Relaxed structures: BaMgAu

In BaMgAu, one Ba atom in 8 was replaced by K, Sr or La. All runs used one cell of 24 atoms, in which the atoms and the lattice relaxed.

BaMgAu (P-6m2), relaxed in PBEsol:
{"group": "P-6m2", "cell": {"a": 4.749, "c": 4.589}, "sites": [["Au", "1f", "2/3", "1/3", 0.5], ["Ba", "1a", 0, 0, 0], ["Mg", "1d", "1/3", "2/3", 0.5]]}

BaMgAu (P-6m2), relaxed in r2SCAN+SOC:
{"group": "P-6m2", "cell": {"a": 4.756, "c": 4.771}, "sites": [["Au", "1d", "1/3", "2/3", 0.5], ["Ba", "1a", 0, 0, 0], ["Mg", "1f", "2/3", "1/3", 0.5]]}

K substituting for Ba in BaMgAu (P-6m2), 1 in 8, relaxed in r2SCAN:
{"group": "P-6m2", "cell": {"a": 9.493, "c": 9.643}, "sites": [["Au", "2h", "1/3", "2/3", 0.2322], ["Au", "6n", 0.3368, 0.1684, 0.2621], ["Ba", "1b", 0, 0, 0.5], ["Ba", "3j", 0.5048, 0.0095, 0], ["Ba", "3k", 0.0099, 0.505, 0.5], ["K", "1a", 0, 0, 0], ["Mg", "2i", "2/3", "1/3", 0.2675], ["Mg", "6n", 0.164, 0.328, 0.2417]]}

K substituting for Ba in BaMgAu (P-6m2), 1 in 8, relaxed in PBEsol:
{"group": "P-6m2", "cell": {"a": 9.463, "c": 9.117}, "sites": [["Au", "2h", "1/3", "2/3", 0.2159], ["Au", "6n", 0.3372, 0.1686, 0.2663], ["Ba", "1b", 0, 0, 0.5], ["Ba", "3j", 0.512, 0.024, 0], ["Ba", "3k", 0.0245, 0.5123, 0.5], ["K", "1a", 0, 0, 0], ["Mg", "2i", "2/3", "1/3", 0.2941], ["Mg", "6n", 0.1642, 0.3283, 0.2318]]}

K substituting for Ba in BaMgAu (P-6m2), 1 in 8, relaxed in r2SCAN+SOC:
{"group": "P-6m2", "cell": {"a": 9.465, "c": 9.599}, "sites": [["Au", "2i", "2/3", "1/3", 0.2342], ["Au", "6n", 0.1684, 0.3369, 0.2615], ["Ba", "1b", 0, 0, 0.5], ["Ba", "3j", 0.0083, 0.5041, 0], ["Ba", "3k", 0.5046, 0.0093, 0.5], ["K", "1a", 0, 0, 0], ["Mg", "2h", "1/3", "2/3", 0.2652], ["Mg", "6n", 0.3278, 0.1639, 0.2425]]}

Sr substituting for Ba in BaMgAu (P-6m2), 1 in 8, relaxed in r2SCAN:
{"group": "P-6m2", "cell": {"a": 9.518, "c": 9.502}, "sites": [["Au", "2h", "1/3", "2/3", 0.2421], ["Au", "6n", 0.3327, 0.1663, 0.2483], ["Ba", "1b", 0, 0, 0.5], ["Ba", "3j", 0.5043, 0.0086, 0], ["Ba", "3k", 0.0097, 0.5049, 0.5], ["Mg", "2i", "2/3", "1/3", 0.2657], ["Mg", "6n", 0.1649, 0.3299, 0.2392], ["Sr", "1a", 0, 0, 0]]}

Sr substituting for Ba in BaMgAu (P-6m2), 1 in 8, relaxed in PBEsol:
{"group": "P-6m2", "cell": {"a": 9.49, "c": 9.026}, "sites": [["Au", "2h", "1/3", "2/3", 0.2303], ["Au", "6n", 0.3325, 0.1662, 0.2518], ["Ba", "1b", 0, 0, 0.5], ["Ba", "3j", 0.5099, 0.0199, 0], ["Ba", "3k", 0.0203, 0.5101, 0.5], ["Mg", "2i", "2/3", "1/3", 0.2849], ["Mg", "6n", 0.1657, 0.3314, 0.2329], ["Sr", "1a", 0, 0, 0]]}

Sr substituting for Ba in BaMgAu (P-6m2), 1 in 8, relaxed in r2SCAN+SOC:
{"group": "P-6m2", "cell": {"a": 9.487, "c": 9.465}, "sites": [["Au", "2i", "2/3", "1/3", 0.2444], ["Au", "6n", 0.1662, 0.3325, 0.2469], ["Ba", "1b", 0, 0, 0.5], ["Ba", "3j", 0.0058, 0.5029, 0], ["Ba", "3k", 0.5034, 0.0069, 0.5], ["Mg", "2h", "1/3", "2/3", 0.2599], ["Mg", "6n", 0.3301, 0.165, 0.2414], ["Sr", "1a", 0, 0, 0]]}

La substituting for Ba in BaMgAu (P-6m2), 1 in 8, relaxed in r2SCAN:
{"group": "P-6m2", "cell": {"a": 9.587, "c": 9.213}, "sites": [["Au", "2h", "1/3", "2/3", 0.2464], ["Au", "6n", 0.3281, 0.164, 0.2361], ["Ba", "1b", 0, 0, 0.5], ["Ba", "3j", 0.5037, 0.0074, 0], ["Ba", "3k", 0.0106, 0.5053, 0.5], ["La", "1a", 0, 0, 0], ["Mg", "2i", "2/3", "1/3", 0.2629], ["Mg", "6n", 0.1649, 0.3298, 0.2337]]}

La substituting for Ba in BaMgAu (P-6m2), 1 in 8, relaxed in PBEsol:
{"group": "P-6m2", "cell": {"a": 9.53, "c": 8.855}, "sites": [["Au", "2h", "1/3", "2/3", 0.2548], ["Au", "6n", 0.3273, 0.1637, 0.2302], ["Ba", "1b", 0, 0, 0.5], ["Ba", "3j", 0.0021, 0.501, 0], ["Ba", "3k", 0.0007, 0.5004, 0.5], ["La", "1a", 0, 0, 0], ["Mg", "2i", "2/3", "1/3", 0.2445], ["Mg", "6n", 0.1653, 0.3306, 0.2407]]}

La substituting for Ba in BaMgAu (P-6m2), 1 in 8, relaxed in r2SCAN+SOC:
{"group": "P-6m2", "cell": {"a": 9.531, "c": 9.241}, "sites": [["Au", "2h", "1/3", "2/3", 0.2491], ["Au", "6n", 0.3275, 0.1638, 0.2348], ["Ba", "1b", 0, 0, 0.5], ["Ba", "3j", 0.5021, 0.0041, 0], ["Ba", "3k", 0.007, 0.5035, 0.5], ["La", "1a", 0, 0, 0], ["Mg", "2i", "2/3", "1/3", 0.2565], ["Mg", "6n", 0.1652, 0.3304, 0.2368]]}
